Cs2PoBr2Cl4 (I4/mmm)

This crystal was derived from Cs2PoBr6 (Fm-3m) by replacing 66.7% of the Br by Cl in an ordered pattern.

Structure relaxed by r2SCAN in our DFT code. Also run on that structure: the hybrid HSE06 (our DFT code). Relaxed separately: PBEsol (our DFT code).

Computing times, on virtual CPUs of a shared AMD EPYC server
Method | k-points | One run
r2SCAN (our DFT code) | 4×4×4 | 43 s on 1 CPU
PBEsol (our DFT code) | 4×4×4 | 30 s on 1 CPU
r2SCAN+rVV10 (VASP) | 4×4×4 | not given
rMS-RPBEl (VASP) | 4×4×4 | not given
HISS (our DFT code) | 2×2×2 | 73 s on 1 CPU
HSE06 (our DFT code) | 2×2×2 | 60 s on 1 CPU
One run is the wall time to compute the 9-atom cell from scratch, at fixed geometry with those k-points, plus any analysis of its bands, orbitals and charges, which differs between methods.

The formation energy's elemental references include the Br2 molecule. Spin-orbit coupling splits the 6p bands of Po by 2 eV or more, so the gaps, masses and densities of states of a method without it are rough.

The crystal is tetragonal (I4/mmm). Its primitive cell in POSCAR format:
Cs2PoBr2Cl4
1.0
0 5.4522 5.4522
5.3522 0 5.4522
5.3522 5.4522 0
Br Cl Cs Po
2 4 2 1
Direct
0.7415 0.2585 0.2585
0.2585 0.7415 0.7415
0.2399 0.7601 0.2399
0.7601 0.2399 0.7601
0.2399 0.2399 0.7601
0.7601 0.7601 0.2399
0.25 0.25 0.25
0.75 0.75 0.75
0 0 0

At 0 K, r2SCAN finds no imaginary vibration at the zone centre.

Property | r2SCAN | HSE06 | PBEsol
Band gap (eV) | 3.18 | 3.63 | 2.76
Formation energy (eV/atom) | −1.567 | n/a | −1.411
Volume per atom (Å³) | 35.36 | n/a | 33.91
Mean static permittivity | 6.9 | n/a | 8.2

In r2SCAN the gap is indirect; the valence edge is mainly Br p and Cl p. rMS-RPBEl in the program VASP disagrees on the volume per atom, giving 44.42 Å³. The machine-learned potential PET-MAD-S 1.6+D3(BJ) has no result, as it shrinks the cell's volume by over 3%, and such a cell with this element isn't given.